Relaxed structures: SnGe

Biaxial strain was applied to SnGe in the (0001) plane. Positive strain is tensile. The atoms and the rest of the lattice relaxed, so that the only stress is the imposed one.

SnGe (R3m), relaxed in PBEsol:
{"group": "R3m", "cell": {"a": 4.312, "c": 53.675}, "sites": [["Ge", "3a", 0, 0, 0.0003], ["Ge", "3a", 0, 0, 0.1473], ["Ge", "3a", 0, 0, 0.3469], ["Ge", "3a", 0, 0, 0.8008], ["Ge", "3a", 0, 0, 0.9544], ["Sn", "3a", 0, 0, 0.1966], ["Sn", "3a", 0, 0, 0.3962], ["Sn", "3a", 0, 0, 0.5518], ["Sn", "3a", 0, 0, 0.6044], ["Sn", "3a", 0, 0, 0.7515]]}

SnGe (R3m), +1% biaxial strain in the (0001) plane, relaxed in PBEsol:
{"group": "Cm", "cell": {"a": 7.544, "b": 4.353, "c": 17.966, "beta": 98.05}, "sites": [["Ge", "2a", 0.0004, 0, 0.0013], ["Ge", "2a", 0.1472, 0, 0.4416], ["Ge", "2a", 0.3009, 0.5, 0.4026], ["Ge", "2a", 0.3468, 0, 0.0405], ["Ge", "2a", 0.4541, 0.5, 0.8624], ["Sn", "2a", 0.0515, 0.5, 0.6546], ["Sn", "2a", 0.1045, 0.5, 0.8134], ["Sn", "2a", 0.1969, 0, 0.5905], ["Sn", "2a", 0.2512, 0.5, 0.2538], ["Sn", "2a", 0.3965, 0, 0.1894]]}

SnGe (R3m), +2% biaxial strain in the (0001) plane, relaxed in PBEsol:
{"group": "Cm", "cell": {"a": 7.618, "b": 4.397, "c": 17.869, "beta": 98.18}, "sites": [["Ge", "2a", 0.0461, 0, 0.1381], ["Ge", "2a", 0.1533, 0.5, 0.9597], ["Ge", "2a", 0.199, 0, 0.5971], ["Ge", "2a", 0.3529, 0.5, 0.5586], ["Ge", "2a", 0.4995, 0.5, 0.9984], ["Sn", "2a", 0.1032, 0.5, 0.8099], ["Sn", "2a", 0.249, 0, 0.7469], ["Sn", "2a", 0.3029, 0.5, 0.4088], ["Sn", "2a", 0.3954, 0, 0.1863], ["Sn", "2a", 0.4487, 0, 0.3461]]}

SnGe (R3m), +3% biaxial strain in the (0001) plane, relaxed in PBEsol:
{"group": "Cm", "cell": {"a": 7.693, "b": 4.44, "c": 17.771, "beta": 98.3}, "sites": [["Ge", "2a", 0.0006, 0, 0.0019], ["Ge", "2a", 0.1471, 0, 0.4411], ["Ge", "2a", 0.3011, 0.5, 0.4032], ["Ge", "2a", 0.3466, 0, 0.04], ["Ge", "2a", 0.4537, 0.5, 0.8613], ["Sn", "2a", 0.051, 0.5, 0.6531], ["Sn", "2a", 0.1047, 0.5, 0.8141], ["Sn", "2a", 0.1974, 0, 0.592], ["Sn", "2a", 0.2508, 0.5, 0.2524], ["Sn", "2a", 0.397, 0, 0.1908]]}

SnGe (R3m), +3% biaxial strain in the (0001) plane, other dimensions held, relaxed in PBEsol:
{"group": "Cm", "cell": {"a": 7.693, "b": 4.44, "c": 18.086, "beta": 98.24}, "sites": [["Ge", "2a", 0.0004, 0, 0.0012], ["Ge", "2a", 0.1473, 0, 0.4418], ["Ge", "2a", 0.3009, 0.5, 0.4025], ["Ge", "2a", 0.3469, 0, 0.0407], ["Ge", "2a", 0.4538, 0.5, 0.8619], ["Sn", "2a", 0.0513, 0.5, 0.6537], ["Sn", "2a", 0.1043, 0.5, 0.8135], ["Sn", "2a", 0.1972, 0, 0.5914], ["Sn", "2a", 0.251, 0.5, 0.253], ["Sn", "2a", 0.3967, 0, 0.1903]]}
